Relaxed structures: Ru3CoNiAl5

Films of Ru3CoNiAl5 with (110) faces were cut to different thicknesses. Each has the bulk's composition, and bare surfaces. The in-plane lattice was held at the bulk's, and all atoms relaxed.

The (110) surface of Ru3CoNiAl5 (P4mm), 4.2 Å film, spin-polarized, relaxed in PBEsol:
20
Lattice="14.4648 0 0 0 4.169 0 0 0 15.0845" pbc="T T F"
Al 8.588 2.084 6.395
Al 11.614 2.084 6.386
Ru 1.486 0 6.496
Ru 7.22 0 6.499
Ru 12.981 0 6.498
Al 0.013 2.084 6.504
Al 2.929 2.084 6.485
Al 5.783 2.084 6.475
Ni 4.362 0 6.622
Co 10.116 0 6.846
Co 10.116 2.084 8.239
Ni 4.362 2.084 8.462
Al 0.013 0 8.58
Al 2.929 0 8.6
Al 5.783 0 8.61
Ru 1.486 2.084 8.589
Ru 7.22 2.084 8.586
Ru 12.981 2.084 8.586
Al 8.588 0 8.689
Al 11.614 0 8.698

The (110) surface of Ru3CoNiAl5 (P4mm), 6.3 Å film, relaxed in PBEsol:
30
Lattice="14.4648 0 0 0 4.169 0 0 0 17.169" pbc="T T F"
Ru 1.507 0 6.506
Ru 7.232 0 6.507
Ru 12.959 0 6.518
Al 0 2.084 6.499
Al 2.954 2.084 6.483
Al 5.787 2.084 6.467
Al 8.703 2.084 6.51
Al 11.487 2.084 6.519
Ni 4.367 0 6.649
Co 10.096 0 6.653
Al 0.006 0 8.584
Al 2.92 0 8.584
Al 5.811 0 8.584
Al 8.678 0 8.584
Al 11.513 0 8.584
Ru 1.515 2.084 8.584
Ni 4.37 2.084 8.584
Ru 7.216 2.084 8.584
Co 10.098 2.084 8.584
Ru 12.966 2.084 8.584
Ni 4.367 0 10.52
Co 10.096 0 10.516
Ru 1.507 0 10.663
Ru 7.232 0 10.661
Ru 12.959 0 10.651
Al 0 2.084 10.669
Al 2.954 2.084 10.686
Al 5.787 2.084 10.702
Al 8.703 2.084 10.659
Al 11.487 2.084 10.65

The (110) surface of Ru3CoNiAl5 (P4mm), 8.3 Å film, relaxed in PBEsol:
40
Lattice="14.4648 0 0 0 4.169 0 0 0 19.2534" pbc="T T F"
Ru 1.507 0 6.482
Ru 7.232 0 6.5
Ru 12.956 0 6.524
Al 0.004 2.084 6.477
Al 2.965 2.084 6.474
Al 5.775 2.084 6.462
Al 8.709 2.084 6.516
Al 11.477 2.084 6.524
Ni 4.367 0 6.623
Co 10.099 0 6.678
Al 0.018 0 8.576
Al 2.929 0 8.563
Al 5.793 0 8.563
Al 8.681 0 8.6
Al 11.508 0 8.611
Ru 1.526 2.084 8.59
Ni 4.365 2.084 8.642
Ru 7.207 2.084 8.598
Co 10.093 2.084 8.621
Ru 12.972 2.084 8.593
Ni 4.365 0 10.611
Co 10.093 0 10.632
Al 11.508 2.084 10.642
Ru 1.526 0 10.664
Ru 7.207 0 10.656
Ru 12.972 0 10.661
Al 0.018 2.084 10.678
Al 2.929 2.084 10.69
Al 5.793 2.084 10.691
Al 8.681 2.084 10.653
Ni 4.367 2.084 12.631
Co 10.099 2.084 12.575
Al 8.709 0 12.738
Al 11.477 0 12.73
Ru 12.956 2.084 12.729
Al 0.004 0 12.776
Al 2.965 0 12.78
Al 5.775 0 12.791
Ru 1.507 2.084 12.771
Ru 7.232 2.084 12.753
